Relaxed structures: Pd2NiSi2

In Pd2NiSi2, every Pd atom was replaced by Co or Ru. Each began in the structure of Pd2NiSi2, and the atoms and the lattice relaxed within its symmetry.

Pd2NiSi2 (P3m1), unstable to distortion according to a learned potential, relaxed in PBEsol (VASP):
{"group": "P3m1", "cell": {"a": 3.7, "c": 12.71}, "sites": [["Ni", "1a", 0, 0, 0.4573], ["Ni", "1b", "1/3", "2/3", 0.2469], ["Pd", "1a", 0, 0, 0.6532], ["Pd", "1a", 0, 0, 0.8632], ["Pd", "1c", "2/3", "1/3", 0.1377], ["Pd", "1c", "2/3", "1/3", 0.3474], ["Si", "1a", 0, 0, 0.0624], ["Si", "1b", "1/3", "2/3", 0.7507], ["Si", "1c", "2/3", "1/3", 0.5341], ["Si", "1c", "2/3", "1/3", 0.9472]]}

Co2NiSi2 (P3m1), spin-polarized, unstable to distortion according to a learned potential, relaxed in PBEsol (VASP):
{"group": "P3m1", "cell": {"a": 3.557, "c": 11.242}, "sites": [["Co", "1a", 0, 0, 0.6469], ["Co", "1a", 0, 0, 0.8587], ["Co", "1c", "2/3", "1/3", 0.1439], ["Co", "1c", "2/3", "1/3", 0.3496], ["Ni", "1a", 0, 0, 0.4377], ["Ni", "1b", "1/3", "2/3", 0.2468], ["Si", "1a", 0, 0, 0.0682], ["Si", "1b", "1/3", "2/3", 0.7514], ["Si", "1c", "2/3", "1/3", 0.5565], ["Si", "1c", "2/3", "1/3", 0.9404]]}

Co2NiSi2 (P3m1), held on the lattice of Pd2NiSi2, spin-polarized, relaxed in PBEsol (VASP):
{"group": "P3m1", "cell": {"a": 3.7, "c": 12.709}, "sites": [["Co", "1a", 0, 0, 0.6536], ["Co", "1a", 0, 0, 0.8628], ["Co", "1c", "2/3", "1/3", 0.1332], ["Co", "1c", "2/3", "1/3", 0.3422], ["Ni", "1a", 0, 0, 0.455], ["Ni", "1b", "1/3", "2/3", 0.2469], ["Si", "1a", 0, 0, 0.0627], ["Si", "1b", "1/3", "2/3", 0.7496], ["Si", "1c", "2/3", "1/3", 0.5505], ["Si", "1c", "2/3", "1/3", 0.9435]]}
